HfMnIr2B2 (P-62m)

The starting structure is that of TiCrIr2B2 (P-62m), with Cr replaced by Mn, and Ti replaced by Hf.

Method
VASP relaxed the atoms and the lattice in PBE, with PBE PAW potentials (B, Mn_pv, Hf_pv, Ir), a 520 eV cutoff, Gaussian smearing of 0.1 eV and 4×4×8 k-points along the computed cell's own vectors. The spins are collinear and spin–orbit coupling is left out, so no moment has an orbital part. An atom's moment is the part within a sphere round it, so the atoms' moments needn't add up to the cell's. In a test, such moments on V to Ni lay typically 0.2 to 0.4 μB from measured ordered moments.

Computing times, on virtual CPUs of a shared Intel Xeon server
Method | k-points | Work | Runs | Total CPU time
PBE (VASP) | 4×4×8 | 1 cell of 18 atoms, relaxed | 4 | 2 h
A total includes any relaxation, mostly from another method's geometry, and further runs for band edges, spin states, other properties or references, whose cells and meshes can differ.

The PBE formation energy is against the pure elements, each relaxed by the same method, and has no fitted corrections. In a test on known compounds, such values lay typically 0.05 eV per atom from measured enthalpies, and over 0.18 in one case of ten. It doesn't show whether the crystal is stable against other compounds.

Results
Net spin moment of the 18-atom cell: PBE gives 6.12 μB
Formation energy: PBE gives −0.663 eV/atom
Volume: PBE gives 11.97 Å³ per atom

In PBE the state given has parallel spins, and no gap or one of under 0.1 eV. Its spins started with sizes of 4 μB on Mn. The crystal was first relaxed from a start with parallel spins, and one other pattern of signs was then tried at that geometry. That ended with much the same moments as the first. An order that wasn't tried may lie lower. The relaxation kept the symmetry of the atoms and their starting spins. Any distortions of under 0.02 Å were then averaged out.

Structure
The crystal is hexagonal (P-62m). Its 18-atom cell in extended XYZ format, in Å:
18
Lattice="8.7152 0 0 -4.3576 7.5476 0 0 0 3.2764" pbc="T T T"
B 0 0 1.638
B -0.865 1.498 1.638
B 1.73 0 1.638
B 3.492 6.049 1.638
B 4.358 2.516 0
B 0 5.032 0
Mn 7.254 0 0
Mn 0.731 1.266 0
Mn -3.627 6.282 0
Hf -1.817 3.146 0
Hf 3.633 0 0
Hf 2.541 4.401 0
Ir 5.508 1.409 1.638
Ir 2.823 2.073 1.638
Ir 4.741 4.066 1.638
Ir 0.384 3.482 1.638
Ir 1.151 6.139 1.638
Ir -1.534 5.475 1.638

Spin moments in μB, in the same order of atoms:
PBE: −0.10 −0.07 −0.07 −0.07 0.01 0.01 2.07 2.07 2.07 −0.04 −0.04 −0.04 0.05 0.05 0.05 0.05 0.05 0.05